Relaxed structures: Ru2PAs

Shear strain was applied to Ru2PAs between [010] and [001]. The strain is the decrease of the right angle between them, in hundredths of a radian. Indices refer to the conventional cell of the ordered crystal (Pmc21). Only the atoms relaxed in the strained cells.

Ru2PAs (Pmc21), +2.25% shear strain between [010] and [001], relaxed in PBE (VASP):
{"group": "Pm", "cell": {"a": 5.675, "b": 3.208, "c": 6.471, "beta": 91.29}, "sites": [["As", "1b", 0.3031, 0.5, 0.1801], ["As", "1b", 0.8101, 0.5, 0.8189], ["P", "1a", 0.2107, 0, 0.6668], ["P", "1a", 0.7017, 0, 0.3265], ["Ru", "1a", 0.4735, 0, 0.9329], ["Ru", "1a", 0.9726, 0, 0.074], ["Ru", "1b", 0.0134, 0.5, 0.4749], ["Ru", "1b", 0.515, 0.5, 0.5259]]}

Ru2PAs (Pmc21), +4.5% shear strain between [010] and [001], relaxed in PBE (VASP):
{"group": "Pm", "cell": {"a": 5.676, "b": 3.208, "c": 6.473, "beta": 92.58}, "sites": [["As", "1b", 0.3004, 0.5, 0.1796], ["As", "1b", 0.8142, 0.5, 0.8182], ["P", "1a", 0.2148, 0, 0.6639], ["P", "1a", 0.6978, 0, 0.3234], ["Ru", "1a", 0.474, 0, 0.9371], ["Ru", "1a", 0.9723, 0, 0.0763], ["Ru", "1b", 0.0117, 0.5, 0.4746], ["Ru", "1b", 0.5148, 0.5, 0.527]]}

Ru2PAs (Pmc21), +6.75% shear strain between [010] and [001], relaxed in PBE (VASP):
{"group": "Pm", "cell": {"a": 5.678, "b": 3.208, "c": 6.475, "beta": 93.87}, "sites": [["As", "1b", 0.2984, 0.5, 0.1792], ["As", "1b", 0.8185, 0.5, 0.8172], ["P", "1a", 0.2183, 0, 0.6614], ["P", "1a", 0.6949, 0, 0.3209], ["Ru", "1a", 0.4745, 0, 0.9415], ["Ru", "1a", 0.9723, 0, 0.0777], ["Ru", "1b", 0.0094, 0.5, 0.4736], ["Ru", "1b", 0.5137, 0.5, 0.5286]]}
